Relaxed structures: Pd3P2S8

Biaxial strain was applied to Pd3P2S8 in the (0001) plane. Positive strain is tensile. The atoms and the rest of the lattice relaxed, so that the only stress is the imposed one.

Pd3P2S8 (P-3m1), -0.5% biaxial strain in the (0001) plane, relaxed in PBE+D3(BJ) (VASP):
{"group": "P-3m1", "cell": {"a": 6.756, "c": 7.285}, "sites": [["P", "2d", "1/3", "2/3", 0.3366], ["Pd", "3e", 0, 0.5, 0], ["S", "2d", "1/3", "2/3", 0.5994], ["S", "6i", 0.1764, 0.3529, 0.1898]]}

Pd3P2S8 (P-3m1), -1% biaxial strain in the (0001) plane, relaxed in PBE+D3(BJ) (VASP):
{"group": "P-3m1", "cell": {"a": 6.722, "c": 7.312}, "sites": [["P", "2d", "1/3", "2/3", 0.3365], ["Pd", "3e", 0, 0.5, 0], ["S", "2d", "1/3", "2/3", 0.5984], ["S", "6i", 0.1757, 0.3515, 0.1901]]}

Pd3P2S8 (P-3m1), -1.5% biaxial strain in the (0001) plane, relaxed in PBE+D3(BJ) (VASP):
{"group": "P-3m1", "cell": {"a": 6.688, "c": 7.339}, "sites": [["P", "2d", "1/3", "2/3", 0.3365], ["Pd", "3e", 0, 0.5, 0], ["S", "2d", "1/3", "2/3", 0.5973], ["S", "6i", 0.1751, 0.3501, 0.1904]]}

Pd3P2S8 (P-3m1), -1.5% biaxial strain in the (0001) plane, other dimensions held, relaxed in PBE+D3(BJ) (VASP):
{"group": "P-3m1", "cell": {"a": 6.688, "c": 7.258}, "sites": [["P", "2d", "1/3", "2/3", 0.3391], ["Pd", "3e", 0, 0.5, 0], ["S", "2d", "1/3", "2/3", 0.6028], ["S", "6i", 0.1749, 0.3498, 0.1921]]}
